Relaxed structures: BaPdAs

In BaPdAs, every Pd atom was replaced by Ni, Cu, Pt or Au. Each began in the structure of BaPdAs, and the atoms and the lattice relaxed within its symmetry.

BaPdAs (P-6m2), relaxed in rSCAN (GPAW):
{"group": "P-6m2", "cell": {"a": 4.365, "c": 4.8}, "sites": [["As", "1f", "2/3", "1/3", 0.5], ["Ba", "1a", 0, 0, 0], ["Pd", "1d", "1/3", "2/3", 0.5]]}

BaNiAs (P-6m2), relaxed in PBEsol (our DFT code):
{"group": "P-6m2", "cell": {"a": 4.088, "c": 4.779}, "sites": [["As", "1f", "2/3", "1/3", 0.5], ["Ba", "1a", 0, 0, 0], ["Ni", "1d", "1/3", "2/3", 0.5]]}

BaNiAs (P-6m2), relaxed in r2SCAN-L (VASP):
{"group": "P-6m2", "cell": {"a": 4.158, "c": 4.814}, "sites": [["As", "1f", "2/3", "1/3", 0.5], ["Ba", "1a", 0, 0, 0], ["Ni", "1d", "1/3", "2/3", 0.5]]}

BaNiAs (P-6m2), relaxed in rSCAN (GPAW):
{"group": "P-6m2", "cell": {"a": 4.136, "c": 4.867}, "sites": [["As", "1f", "2/3", "1/3", 0.5], ["Ba", "1a", 0, 0, 0], ["Ni", "1d", "1/3", "2/3", 0.5]]}

BaNiAs (P-6m2), relaxed in HSE06 (our DFT code):
{"group": "P-6m2", "cell": {"a": 4.128, "c": 4.844}, "sites": [["As", "1f", "2/3", "1/3", 0.5], ["Ba", "1a", 0, 0, 0], ["Ni", "1d", "1/3", "2/3", 0.5]]}

BaCuAs (P-6m2), relaxed in r2SCAN-L (VASP):
{"group": "P-6m2", "cell": {"a": 4.332, "c": 4.635}, "sites": [["As", "1f", "2/3", "1/3", 0.5], ["Ba", "1a", 0, 0, 0], ["Cu", "1d", "1/3", "2/3", 0.5]]}

BaCuAs (P-6m2), relaxed in rSCAN (GPAW):
{"group": "P-6m2", "cell": {"a": 4.32, "c": 4.665}, "sites": [["As", "1f", "2/3", "1/3", 0.5], ["Ba", "1a", 0, 0, 0], ["Cu", "1d", "1/3", "2/3", 0.5]]}

BaPtAs (P-6m2), relaxed in r2SCAN (our DFT code):
{"group": "P-6m2", "cell": {"a": 4.335, "c": 4.804}, "sites": [["As", "1f", "2/3", "1/3", 0.5], ["Ba", "1a", 0, 0, 0], ["Pt", "1d", "1/3", "2/3", 0.5]]}

BaPtAs (P-6m2), relaxed in PBEsol (our DFT code):
{"group": "P-6m2", "cell": {"a": 4.302, "c": 4.722}, "sites": [["As", "1f", "2/3", "1/3", 0.5], ["Ba", "1a", 0, 0, 0], ["Pt", "1d", "1/3", "2/3", 0.5]]}

BaPtAs (P-6m2), relaxed in r2SCAN-L (VASP):
{"group": "P-6m2", "cell": {"a": 4.376, "c": 4.75}, "sites": [["As", "1f", "2/3", "1/3", 0.5], ["Ba", "1a", 0, 0, 0], ["Pt", "1d", "1/3", "2/3", 0.5]]}

BaPtAs (P-6m2), relaxed in rSCAN (GPAW):
{"group": "P-6m2", "cell": {"a": 4.346, "c": 4.821}, "sites": [["As", "1f", "2/3", "1/3", 0.5], ["Ba", "1a", 0, 0, 0], ["Pt", "1d", "1/3", "2/3", 0.5]]}

BaPtAs (P-6m2), relaxed in HSE06 (our DFT code):
{"group": "P-6m2", "cell": {"a": 4.315, "c": 4.835}, "sites": [["As", "1f", "2/3", "1/3", 0.5], ["Ba", "1a", 0, 0, 0], ["Pt", "1d", "1/3", "2/3", 0.5]]}

BaAuAs (P-6m2), relaxed in r2SCAN (our DFT code):
{"group": "P-6m2", "cell": {"a": 4.549, "c": 4.619}, "sites": [["As", "1f", "2/3", "1/3", 0.5], ["Au", "1d", "1/3", "2/3", 0.5], ["Ba", "1a", 0, 0, 0]]}

BaAuAs (P-6m2), relaxed in r2SCAN-L (VASP):
{"group": "P-6m2", "cell": {"a": 4.585, "c": 4.586}, "sites": [["As", "1f", "2/3", "1/3", 0.5], ["Au", "1d", "1/3", "2/3", 0.5], ["Ba", "1a", 0, 0, 0]]}

BaAuAs (P-6m2), relaxed in rSCAN (GPAW):
{"group": "P-6m2", "cell": {"a": 4.564, "c": 4.632}, "sites": [["As", "1f", "2/3", "1/3", 0.5], ["Au", "1d", "1/3", "2/3", 0.5], ["Ba", "1a", 0, 0, 0]]}

BaAuAs (P-6m2), relaxed in HSE06 (our DFT code):
{"group": "P-6m2", "cell": {"a": 4.543, "c": 4.624}, "sites": [["As", "1f", "2/3", "1/3", 0.5], ["Au", "1d", "1/3", "2/3", 0.5], ["Ba", "1a", 0, 0, 0]]}

BaCuAs (P-6m2), held on the lattice of BaPdAs, relaxed in r2SCAN (our DFT code):
{"group": "P-6m2", "cell": {"a": 4.356, "c": 4.786}, "sites": [["As", "1f", "2/3", "1/3", 0.5], ["Ba", "1a", 0, 0, 0], ["Cu", "1d", "1/3", "2/3", 0.5]]}

BaCuAs (P-6m2), held on the lattice of BaPdAs, relaxed in PBEsol (our DFT code):
{"group": "P-6m2", "cell": {"a": 4.31, "c": 4.714}, "sites": [["As", "1f", "2/3", "1/3", 0.5], ["Ba", "1a", 0, 0, 0], ["Cu", "1d", "1/3", "2/3", 0.5]]}

BaCuAs (P-6m2), held on the lattice of BaPdAs, relaxed in r2SCAN-L (VASP):
{"group": "P-6m2", "cell": {"a": 4.39, "c": 4.74}, "sites": [["As", "1f", "2/3", "1/3", 0.5], ["Ba", "1a", 0, 0, 0], ["Cu", "1d", "1/3", "2/3", 0.5]]}

BaCuAs (P-6m2), held on the lattice of BaPdAs, relaxed in rSCAN (GPAW):
{"group": "P-6m2", "cell": {"a": 4.365, "c": 4.8}, "sites": [["As", "1f", "2/3", "1/3", 0.5], ["Ba", "1a", 0, 0, 0], ["Cu", "1d", "1/3", "2/3", 0.5]]}

BaCuAs (P-6m2), held on the lattice of BaPdAs, relaxed in HSE06 (our DFT code):
{"group": "P-6m2", "cell": {"a": 4.344, "c": 4.808}, "sites": [["As", "1f", "2/3", "1/3", 0.5], ["Ba", "1a", 0, 0, 0], ["Cu", "1d", "1/3", "2/3", 0.5]]}
